Relaxed structures: BaSrTi2O6

In BaSrTi2O6, one Ti atom in 6 was replaced by Ni, Nb or Sb. All runs used one cell of 30 atoms, in which the atoms and the lattice relaxed.

BaSrTi2O6 (I4mm), relaxed in PBE (VASP):
{"group": "I4mm", "cell": {"a": 5.607, "c": 8.154}, "sites": [["Ba", "2a", 0, 0, 0.2921], ["O", "4b", 0, 0.5, 0.2755], ["O", "8c", 0.2486, 0.2486, 0.0293], ["Sr", "2a", 0, 0, 0.8001], ["Ti", "4b", 0, 0.5, 0.0497]]}

BaSrTi2O6 (I4mm), relaxed in LAK (VASP):
{"group": "I4mm", "cell": {"a": 5.636, "c": 8.031}, "sites": [["Ba", "2a", 0, 0, 0.2886], ["O", "4b", 0, 0.5, 0.2807], ["O", "8c", 0.2492, 0.2492, 0.0326], ["Sr", "2a", 0, 0, 0.792], ["Ti", "4b", 0, 0.5, 0.0437]]}

BaSrTi2O6 (I4mm), relaxed in PBEsol (CP2K):
{"group": "I4mm", "cell": {"a": 5.58, "c": 8.002}, "sites": [["Ba", "2a", 0, 0, 0.2893], ["O", "4b", 0, 0.5, 0.279], ["O", "8c", 0.249, 0.249, 0.0313], ["Sr", "2a", 0, 0, 0.7941], ["Ti", "4b", 0, 0.5, 0.0467]]}

Ni substituting for Ti in BaSrTi2O6 (I4mm), 1 in 6, relaxed in PBE (VASP):
30
Lattice="-5.5936 0 0 0 -5.5928 0 -2.7968 -2.7964 11.9926" pbc="T T T"
O -4.214 -4.188 0.259
O -1.38 -4.188 0.259
Ni -5.594 -2.796 0.295
O -4.214 -1.405 0.259
O -1.38 -1.405 0.259
Ti -2.797 -5.593 0.366
O -2.797 -5.593 2.239
O -5.594 -2.796 2.185
Ba -5.594 -5.593 2.271
Sr -2.797 -2.796 2.276
O -4.189 -4.194 4.253
O -1.405 -4.194 4.253
Ti -5.594 -2.796 4.332
O -4.189 -1.399 4.253
O -1.405 -1.399 4.253
Ti -2.797 -5.593 4.352
O -5.594 -2.796 6.209
Sr -5.594 -5.593 6.335
O -2.797 -5.593 6.262
Ba -2.797 -2.796 6.309
O -6.986 -6.987 8.265
O -4.201 -6.987 8.265
O -6.986 -4.198 8.265
O -4.201 -4.198 8.265
Ti -2.797 -5.593 8.369
Ti -5.594 -2.796 8.373
Ba -5.594 -5.593 10.342
O -2.797 -5.593 10.283
O -5.594 -2.796 10.251
Sr -2.797 -2.796 10.392

Nb substituting for Ti in BaSrTi2O6 (I4mm), 1 in 6, relaxed in PBE (VASP):
30
Lattice="-5.6581 0 0 0 -5.6582 0 -2.8291 -2.8291 12.0256" pbc="T T T"
Ti -2.829 -5.658 0.288
O -4.239 -4.248 0.289
O -1.419 -4.248 0.289
Nb -5.658 -2.829 0.289
O -4.239 -1.41 0.289
O -1.419 -1.41 0.289
O -2.829 -5.658 2.285
O -5.658 -2.829 2.289
Ba -5.658 -5.658 2.354
Sr -2.829 -2.829 2.405
Ti -2.829 -5.658 4.286
O -4.242 -4.241 4.297
O -1.416 -4.241 4.297
O -4.242 -1.417 4.297
O -1.416 -1.417 4.297
Ti -5.658 -2.829 4.362
Sr -5.658 -5.658 6.301
O -2.829 -5.658 6.302
O -5.658 -2.829 6.301
Ba -2.829 -2.829 6.301
Ti -2.829 -5.658 8.24
O -7.075 -7.074 8.306
O -4.241 -7.074 8.306
O -7.075 -4.242 8.306
O -4.241 -4.242 8.306
Ti -5.658 -2.829 8.316
Ba -5.658 -5.658 10.249
Sr -2.829 -2.829 10.198
O -2.829 -5.658 10.314
O -5.658 -2.829 10.319

Sb substituting for Ti in BaSrTi2O6 (I4mm), 1 in 6, relaxed in PBE (VASP) (doubtful):
{"group": "I-4m2", "cell": {"a": 5.658, "c": 24.13}, "sites": [["Ba", "2b", 0, 0, 0.5], ["Ba", "4e", 0, 0, 0.1636], ["O", "4f", 0, 0.5, 0.0001], ["O", "4f", 0, 0.5, 0.1678], ["O", "4f", 0, 0.5, 0.6674], ["O", "8h", 0.2488, 0.2512, 0.75], ["O", "16j", 0.2494, 0.2499, 0.4168], ["Sb", "2c", 0, 0.5, 0.25], ["Sr", "2a", 0, 0, 0], ["Sr", "4e", 0, 0, 0.3388], ["Ti", "2d", 0, 0.5, 0.75], ["Ti", "4f", 0, 0.5, 0.0793], ["Ti", "4f", 0, 0.5, 0.584]]}

Sb substituting for Ti in BaSrTi2O6 (I4mm), 1 in 6, relaxed in LAK (VASP):
{"group": "I-4m2", "cell": {"a": 5.663, "c": 24.131}, "sites": [["Ba", "2b", 0, 0, 0.5], ["Ba", "4e", 0, 0, 0.1639], ["O", "4f", 0, 0.5, 0.0001], ["O", "4f", 0, 0.5, 0.1683], ["O", "4f", 0, 0.5, 0.6678], ["O", "8h", 0.2493, 0.2507, 0.25], ["O", "16j", 0.2493, 0.2499, 0.4166], ["Sb", "2c", 0, 0.5, 0.25], ["Sr", "2a", 0, 0, 0], ["Sr", "4e", 0, 0, 0.3382], ["Ti", "2d", 0, 0.5, 0.75], ["Ti", "4f", 0, 0.5, 0.0802], ["Ti", "4f", 0, 0.5, 0.5835]]}

Sb substituting for Ti in BaSrTi2O6 (I4mm), 1 in 6, relaxed in PBEsol (CP2K):
{"group": "I-4m2", "cell": {"a": 5.634, "c": 23.994}, "sites": [["Ba", "2b", 0, 0, 0.5], ["Ba", "4e", 0, 0, 0.1633], ["O", "4f", 0, 0.5, 0], ["O", "4f", 0, 0.5, 0.1658], ["O", "4f", 0, 0.5, 0.6668], ["O", "8h", 0.2453, 0.2547, 0.75], ["O", "16j", 0.2496, 0.2497, 0.4172], ["Sb", "2c", 0, 0.5, 0.25], ["Sr", "2a", 0, 0, 0], ["Sr", "4e", 0, 0, 0.3395], ["Ti", "2d", 0, 0.5, 0.75], ["Ti", "4f", 0, 0.5, 0.0791], ["Ti", "4f", 0, 0.5, 0.5839]]}
